Relaxed structures: Sn5Ge4Si3

In Sn5Ge4Si3, one Si atom in 9 (next to 3 Ge and 1 Sn) was replaced by Mn, Pb or Bi. All runs used one cell of 36 atoms, in which the atoms and the lattice relaxed.

Sn5Ge4Si3 (P3m1), relaxed in LDA (VASP):
{"group": "P3m1", "cell": {"a": 4.184, "c": 20.898}, "sites": [["Ge", "1a", 0, 0, 0.3043], ["Ge", "1a", 0, 0, 0.5075], ["Ge", "1b", "1/3", "2/3", 0.037], ["Ge", "1b", "1/3", "2/3", 0.1551], ["Si", "1a", 0, 0, 0.1881], ["Si", "1a", 0, 0, 0.8676], ["Si", "1b", "1/3", "2/3", 0.3374], ["Sn", "1a", 0, 0, 0.6324], ["Sn", "1a", 0, 0, 0.992], ["Sn", "1b", "1/3", "2/3", 0.4621], ["Sn", "1b", "1/3", "2/3", 0.6913], ["Sn", "1b", "1/3", "2/3", 0.8252]]}

Sn5Ge4Si3 (P3m1), relaxed in r2SCAN+rVV10 (our DFT code):
{"group": "P3m1", "cell": {"a": 4.195, "c": 20.99}, "sites": [["Ge", "1a", 0, 0, 0.3041], ["Ge", "1a", 0, 0, 0.5074], ["Ge", "1b", "1/3", "2/3", 0.037], ["Ge", "1b", "1/3", "2/3", 0.1547], ["Si", "1a", 0, 0, 0.1881], ["Si", "1a", 0, 0, 0.8678], ["Si", "1b", "1/3", "2/3", 0.3376], ["Sn", "1a", 0, 0, 0.632], ["Sn", "1a", 0, 0, 0.9921], ["Sn", "1b", "1/3", "2/3", 0.462], ["Sn", "1b", "1/3", "2/3", 0.6915], ["Sn", "1b", "1/3", "2/3", 0.8257]]}

Mn substituting for Si (next to 3 Ge and 1 Sn) in Sn5Ge4Si3 (P3m1), 1 in 9, spin-polarized, relaxed in r2SCAN (our DFT code):
{"group": "P31m", "cell": {"a": 7.321, "c": 20.963}, "sites": [["Ge", "1a", 0, 0, 0.8418], ["Ge", "1a", 0, 0, 0.9605], ["Ge", "2b", "1/3", "2/3", 0.844], ["Ge", "2b", "1/3", "2/3", 0.9621], ["Ge", "3c", 0, 0.6517, 0.6928], ["Ge", "3c", 0, 0.6697, 0.4941], ["Mn", "1a", 0, 0, 0.6742], ["Si", "2b", "1/3", "2/3", 0.6632], ["Si", "3c", 0, 0.6631, 0.8089], ["Si", "3c", 0, 0.6663, 0.1323], ["Sn", "1a", 0, 0, 0.174], ["Sn", "1a", 0, 0, 0.3087], ["Sn", "1a", 0, 0, 0.544], ["Sn", "2b", "1/3", "2/3", 0.1745], ["Sn", "2b", "1/3", "2/3", 0.3095], ["Sn", "2b", "1/3", "2/3", 0.5385], ["Sn", "3c", 0, 0.6673, 0.0074], ["Sn", "3c", 0, 0.6677, 0.3689]]}

Mn substituting for Si (next to 3 Ge and 1 Sn) in Sn5Ge4Si3 (P3m1), 1 in 9, spin-polarized, relaxed in PBEsol (our DFT code):
{"group": "P31m", "cell": {"a": 7.284, "c": 20.759}, "sites": [["Ge", "1a", 0, 0, 0.0401], ["Ge", "1a", 0, 0, 0.1602], ["Ge", "2b", "1/3", "2/3", 0.0404], ["Ge", "2b", "1/3", "2/3", 0.1598], ["Ge", "3c", 0, 0.6569, 0.311], ["Ge", "3c", 0, 0.6815, 0.5029], ["Mn", "1a", 0, 0, 0.3115], ["Si", "2b", "1/3", "2/3", 0.3386], ["Si", "3c", 0, 0.6632, 0.8682], ["Si", "3c", 0, 0.6657, 0.1938], ["Sn", "1a", 0, 0, 0.4403], ["Sn", "1a", 0, 0, 0.6948], ["Sn", "1a", 0, 0, 0.8295], ["Sn", "2b", "1/3", "2/3", 0.4634], ["Sn", "2b", "1/3", "2/3", 0.6877], ["Sn", "2b", "1/3", "2/3", 0.8239], ["Sn", "3c", 0, 0.6654, 0.9939], ["Sn", "3c", 0, 0.675, 0.629]]}

Mn substituting for Si (next to 3 Ge and 1 Sn) in Sn5Ge4Si3 (P3m1), 1 in 9, spin-polarized, relaxed in LDA (VASP):
{"group": "P31m", "cell": {"a": 7.252, "c": 20.565}, "sites": [["Ge", "1a", 0, 0, 0.039], ["Ge", "1a", 0, 0, 0.1599], ["Ge", "2b", "1/3", "2/3", 0.0412], ["Ge", "2b", "1/3", "2/3", 0.1615], ["Ge", "3c", 0, 0.3134, 0.5018], ["Ge", "3c", 0, 0.3382, 0.3127], ["Mn", "1a", 0, 0, 0.3071], ["Si", "2b", "1/3", "2/3", 0.3396], ["Si", "3c", 0, 0.3316, 0.1948], ["Si", "3c", 0, 0.3386, 0.8681], ["Sn", "1a", 0, 0, 0.4343], ["Sn", "1a", 0, 0, 0.6963], ["Sn", "1a", 0, 0, 0.831], ["Sn", "2b", "1/3", "2/3", 0.4648], ["Sn", "2b", "1/3", "2/3", 0.6857], ["Sn", "2b", "1/3", "2/3", 0.8225], ["Sn", "3c", 0, 0.3213, 0.6285], ["Sn", "3c", 0, 0.3361, 0.9947]]}

Mn substituting for Si (next to 3 Ge and 1 Sn) in Sn5Ge4Si3 (P3m1), 1 in 9, spin-polarized, relaxed in r2SCAN+rVV10 (our DFT code):
{"group": "P31m", "cell": {"a": 7.289, "c": 20.885}, "sites": [["Ge", "1a", 0, 0, 0.0398], ["Ge", "1a", 0, 0, 0.1585], ["Ge", "2b", "1/3", "2/3", 0.0382], ["Ge", "2b", "1/3", "2/3", 0.1564], ["Ge", "3c", 0, 0.6515, 0.3076], ["Ge", "3c", 0, 0.6712, 0.5055], ["Mn", "1a", 0, 0, 0.3239], ["Si", "2b", "1/3", "2/3", 0.3371], ["Si", "3c", 0, 0.6633, 0.1914], ["Si", "3c", 0, 0.6662, 0.8678], ["Sn", "1a", 0, 0, 0.454], ["Sn", "1a", 0, 0, 0.6917], ["Sn", "1a", 0, 0, 0.8262], ["Sn", "2b", "1/3", "2/3", 0.4618], ["Sn", "2b", "1/3", "2/3", 0.6904], ["Sn", "2b", "1/3", "2/3", 0.8254], ["Sn", "3c", 0, 0.6672, 0.9928], ["Sn", "3c", 0, 0.6684, 0.6306]]}

Pb substituting for Si (next to 3 Ge and 1 Sn) in Sn5Ge4Si3 (P3m1), 1 in 9, relaxed in r2SCAN (our DFT code):
{"group": "P31m", "cell": {"a": 7.348, "c": 21.169}, "sites": [["Ge", "1a", 0, 0, 0.0379], ["Ge", "1a", 0, 0, 0.1558], ["Ge", "2b", "1/3", "2/3", 0.0341], ["Ge", "2b", "1/3", "2/3", 0.1511], ["Ge", "3c", 0, 0.6371, 0.3008], ["Ge", "3c", 0, 0.6606, 0.51], ["Pb", "1a", 0, 0, 0.3381], ["Si", "2b", "1/3", "2/3", 0.3371], ["Si", "3c", 0, 0.6609, 0.1859], ["Si", "3c", 0, 0.6695, 0.8675], ["Sn", "1a", 0, 0, 0.4734], ["Sn", "1a", 0, 0, 0.689], ["Sn", "1a", 0, 0, 0.8234], ["Sn", "2b", "1/3", "2/3", 0.4621], ["Sn", "2b", "1/3", "2/3", 0.6941], ["Sn", "2b", "1/3", "2/3", 0.8276], ["Sn", "3c", 0, 0.6609, 0.6346], ["Sn", "3c", 0, 0.6692, 0.9913]]}

Pb substituting for Si (next to 3 Ge and 1 Sn) in Sn5Ge4Si3 (P3m1), 1 in 9, relaxed in PBEsol (our DFT code):
{"group": "P31m", "cell": {"a": 7.322, "c": 21.113}, "sites": [["Ge", "1a", 0, 0, 0.8428], ["Ge", "1a", 0, 0, 0.9608], ["Ge", "2b", "1/3", "2/3", 0.8484], ["Ge", "2b", "1/3", "2/3", 0.9655], ["Ge", "3c", 0, 0.3393, 0.4903], ["Ge", "3c", 0, 0.3647, 0.6992], ["Pb", "1a", 0, 0, 0.6632], ["Si", "2b", "1/3", "2/3", 0.663], ["Si", "3c", 0, 0.3299, 0.1324], ["Si", "3c", 0, 0.3396, 0.814], ["Sn", "1a", 0, 0, 0.1772], ["Sn", "1a", 0, 0, 0.3114], ["Sn", "1a", 0, 0, 0.5276], ["Sn", "2b", "1/3", "2/3", 0.1721], ["Sn", "2b", "1/3", "2/3", 0.3054], ["Sn", "2b", "1/3", "2/3", 0.5384], ["Sn", "3c", 0, 0.3301, 0.0088], ["Sn", "3c", 0, 0.34, 0.3657]]}

Pb substituting for Si (next to 3 Ge and 1 Sn) in Sn5Ge4Si3 (P3m1), 1 in 9, relaxed in LDA (VASP):
{"group": "P31m", "cell": {"a": 7.292, "c": 21.019}, "sites": [["Ge", "1a", 0, 0, 0.0387], ["Ge", "1a", 0, 0, 0.1568], ["Ge", "2b", "1/3", "2/3", 0.0341], ["Ge", "2b", "1/3", "2/3", 0.1514], ["Ge", "3c", 0, 0.6364, 0.3009], ["Ge", "3c", 0, 0.6605, 0.51], ["Pb", "1a", 0, 0, 0.3377], ["Si", "2b", "1/3", "2/3", 0.3372], ["Si", "3c", 0, 0.661, 0.1858], ["Si", "3c", 0, 0.6701, 0.8674], ["Sn", "1a", 0, 0, 0.473], ["Sn", "1a", 0, 0, 0.6884], ["Sn", "1a", 0, 0, 0.8224], ["Sn", "2b", "1/3", "2/3", 0.462], ["Sn", "2b", "1/3", "2/3", 0.6944], ["Sn", "2b", "1/3", "2/3", 0.8275], ["Sn", "3c", 0, 0.6602, 0.6346], ["Sn", "3c", 0, 0.6698, 0.9912]]}

Pb substituting for Si (next to 3 Ge and 1 Sn) in Sn5Ge4Si3 (P3m1), 1 in 9, relaxed in r2SCAN+rVV10 (our DFT code):
{"group": "P31m", "cell": {"a": 7.317, "c": 21.098}, "sites": [["Ge", "1a", 0, 0, 0.8439], ["Ge", "1a", 0, 0, 0.9618], ["Ge", "2b", "1/3", "2/3", 0.8489], ["Ge", "2b", "1/3", "2/3", 0.9659], ["Ge", "3c", 0, 0.3396, 0.49], ["Ge", "3c", 0, 0.363, 0.6992], ["Pb", "1a", 0, 0, 0.662], ["Si", "2b", "1/3", "2/3", 0.6629], ["Si", "3c", 0, 0.3302, 0.1325], ["Si", "3c", 0, 0.339, 0.8142], ["Sn", "1a", 0, 0, 0.177], ["Sn", "1a", 0, 0, 0.3112], ["Sn", "1a", 0, 0, 0.5267], ["Sn", "2b", "1/3", "2/3", 0.1723], ["Sn", "2b", "1/3", "2/3", 0.3056], ["Sn", "2b", "1/3", "2/3", 0.538], ["Sn", "3c", 0, 0.3305, 0.0087], ["Sn", "3c", 0, 0.3395, 0.3655]]}

Bi substituting for Si (next to 3 Ge and 1 Sn) in Sn5Ge4Si3 (P3m1), 1 in 9, spin-polarized, relaxed in r2SCAN (our DFT code):
{"group": "P31m", "cell": {"a": 7.372, "c": 21.082}, "sites": [["Bi", "1a", 0, 0, 0.3327], ["Ge", "1a", 0, 0, 0.0393], ["Ge", "1a", 0, 0, 0.1584], ["Ge", "2b", "1/3", "2/3", 0.0343], ["Ge", "2b", "1/3", "2/3", 0.1518], ["Ge", "3c", 0, 0.621, 0.3002], ["Ge", "3c", 0, 0.6622, 0.5094], ["Si", "2b", "1/3", "2/3", 0.338], ["Si", "3c", 0, 0.6561, 0.1862], ["Si", "3c", 0, 0.669, 0.8676], ["Sn", "1a", 0, 0, 0.471], ["Sn", "1a", 0, 0, 0.6897], ["Sn", "1a", 0, 0, 0.8243], ["Sn", "2b", "1/3", "2/3", 0.4626], ["Sn", "2b", "1/3", "2/3", 0.6934], ["Sn", "2b", "1/3", "2/3", 0.8276], ["Sn", "3c", 0, 0.6627, 0.6345], ["Sn", "3c", 0, 0.6697, 0.992]]}

Bi substituting for Si (next to 3 Ge and 1 Sn) in Sn5Ge4Si3 (P3m1), 1 in 9, spin-polarized, relaxed in PBEsol (our DFT code):
{"group": "P31m", "cell": {"a": 7.342, "c": 21.044}, "sites": [["Bi", "1a", 0, 0, 0.664], ["Ge", "1a", 0, 0, 0.8427], ["Ge", "1a", 0, 0, 0.9614], ["Ge", "2b", "1/3", "2/3", 0.8477], ["Ge", "2b", "1/3", "2/3", 0.9656], ["Ge", "3c", 0, 0.6285, 0.7005], ["Ge", "3c", 0, 0.6597, 0.4906], ["Si", "2b", "1/3", "2/3", 0.6627], ["Si", "3c", 0, 0.6614, 0.815], ["Si", "3c", 0, 0.6698, 0.1323], ["Sn", "1a", 0, 0, 0.1761], ["Sn", "1a", 0, 0, 0.3104], ["Sn", "1a", 0, 0, 0.5263], ["Sn", "2b", "1/3", "2/3", 0.1718], ["Sn", "2b", "1/3", "2/3", 0.3056], ["Sn", "2b", "1/3", "2/3", 0.5382], ["Sn", "3c", 0, 0.6615, 0.3653], ["Sn", "3c", 0, 0.6693, 0.0083]]}

Bi substituting for Si (next to 3 Ge and 1 Sn) in Sn5Ge4Si3 (P3m1), 1 in 9, spin-polarized, relaxed in LDA (VASP):
{"group": "P31m", "cell": {"a": 7.307, "c": 20.959}, "sites": [["Bi", "1a", 0, 0, 0.3359], ["Ge", "1a", 0, 0, 0.0387], ["Ge", "1a", 0, 0, 0.1574], ["Ge", "2b", "1/3", "2/3", 0.0344], ["Ge", "2b", "1/3", "2/3", 0.1523], ["Ge", "3c", 0, 0.6285, 0.2996], ["Ge", "3c", 0, 0.66, 0.5097], ["Si", "2b", "1/3", "2/3", 0.3375], ["Si", "3c", 0, 0.6614, 0.185], ["Si", "3c", 0, 0.6699, 0.8675], ["Sn", "1a", 0, 0, 0.4734], ["Sn", "1a", 0, 0, 0.6895], ["Sn", "1a", 0, 0, 0.8233], ["Sn", "2b", "1/3", "2/3", 0.462], ["Sn", "2b", "1/3", "2/3", 0.6943], ["Sn", "2b", "1/3", "2/3", 0.8278], ["Sn", "3c", 0, 0.6616, 0.6349], ["Sn", "3c", 0, 0.6694, 0.9917]]}

Bi substituting for Si (next to 3 Ge and 1 Sn) in Sn5Ge4Si3 (P3m1), 1 in 9, spin-polarized, relaxed in r2SCAN+rVV10 (our DFT code):
{"group": "P31m", "cell": {"a": 7.341, "c": 21.007}, "sites": [["Bi", "1a", 0, 0, 0.6675], ["Ge", "1a", 0, 0, 0.8413], ["Ge", "1a", 0, 0, 0.9603], ["Ge", "2b", "1/3", "2/3", 0.8482], ["Ge", "2b", "1/3", "2/3", 0.9657], ["Ge", "3c", 0, 0.3378, 0.4907], ["Ge", "3c", 0, 0.3791, 0.6998], ["Si", "2b", "1/3", "2/3", 0.662], ["Si", "3c", 0, 0.3307, 0.1324], ["Si", "3c", 0, 0.3436, 0.8139], ["Sn", "1a", 0, 0, 0.176], ["Sn", "1a", 0, 0, 0.3104], ["Sn", "1a", 0, 0, 0.5292], ["Sn", "2b", "1/3", "2/3", 0.1724], ["Sn", "2b", "1/3", "2/3", 0.3064], ["Sn", "2b", "1/3", "2/3", 0.5374], ["Sn", "3c", 0, 0.33, 0.0079], ["Sn", "3c", 0, 0.3376, 0.3657]]}
